Magnetic moments of Eu5Ir3Pb2 (I213)

The starting structure is that of La5Ru3Al2 (I213), with La replaced by Eu, Al replaced by Pb, and Ru replaced by Ir.

Method
VASP relaxed the atoms and the lattice in PBE+U, with PBE PAW potentials (Eu, Ir, Pb_d), a 520 eV cutoff, Gaussian smearing of 0.1 eV, U = 6 eV on Eu f and 4×4×4 k-points along the computed cell's own vectors. The spins are collinear and spin–orbit coupling is left out, so no moment has an orbital part. An atom's moment is the part within a sphere round it, so the atoms' moments needn't add up to the cell's. In a test, a search of spin orders like the one below ended with antiparallel spins for three in four known antiferromagnets, and with parallel ones for seven in eight ferromagnets.

Computing times, on virtual CPUs of a shared Intel Xeon server
Method | k-points | Work | Runs | Total CPU time
PBE+U (VASP) | 4×4×4 | 1 cell of 20 atoms, relaxed | 5 | 130 h
A total includes any relaxation, mostly from another method's geometry, and further runs for band edges, spin states, other properties or references, whose cells and meshes can differ.

The PBE+U formation energy is against the pure elements, each relaxed by the same method, and has no fitted corrections. In a test on known compounds, such values lay typically 0.05 eV per atom from measured enthalpies, and over 0.18 in one case of ten. It doesn't show whether the crystal is stable against other compounds.

Structure
The crystal is cubic (I213). Its 20-atom cell in POSCAR format:
Eu5Ir3Pb2
1.0
-5.2066 5.2066 5.2066
5.2066 -5.2066 5.2066
5.2066 5.2066 -5.2066
Eu Ir Pb
10 6 4
Direct
0.25 0.6768 0.4268
0.75 0.8232 0.0732
0.4268 0.25 0.6768
0.6768 0.4268 0.25
0.0732 0.75 0.8232
0.8232 0.0732 0.75
0.2007 0.2007 0.2007
0.5 0 0.2993
0.2993 0.5 0
0 0.2993 0.5
0.25 0.1225 0.8725
0.75 0.3775 0.6275
0.8725 0.25 0.1225
0.1225 0.8725 0.25
0.6275 0.75 0.3775
0.3775 0.6275 0.75
0.5 0 0.9038
0.5962 0.5962 0.5962
0.9038 0.5 0
0 0.9038 0.5

Spin moments in μB, in the same order of atoms:
PBE+U: 6.75 6.75 6.75 6.75 6.75 6.75 6.77 6.77 6.77 6.77 −0.14 −0.14 −0.14 −0.14 −0.14 −0.14 0.01 0.01 0.01 0.01

Results
Net spin moment of the 20-atom cell: PBE+U gives 71.46 μB
Formation energy: PBE+U gives −0.306 eV/atom
Volume: PBE+U gives 28.23 Å³ per atom

In PBE+U the state given has parallel spins, and no gap or one of under 0.1 eV. Its spins started with sizes of 7 μB on Eu. The crystal was first relaxed from a start with parallel spins, and two other patterns of signs were then tried at that geometry. The first state is the one given. The nearest other had antiparallel spins that don't cancel, with a net moment of 57.24 μB for this cell, and lay 3 meV per atom of Eu above it. So small a difference leaves the true order open. The relaxation kept the symmetry of the atoms and their starting spins. Any distortions of under 0.02 Å were then averaged out.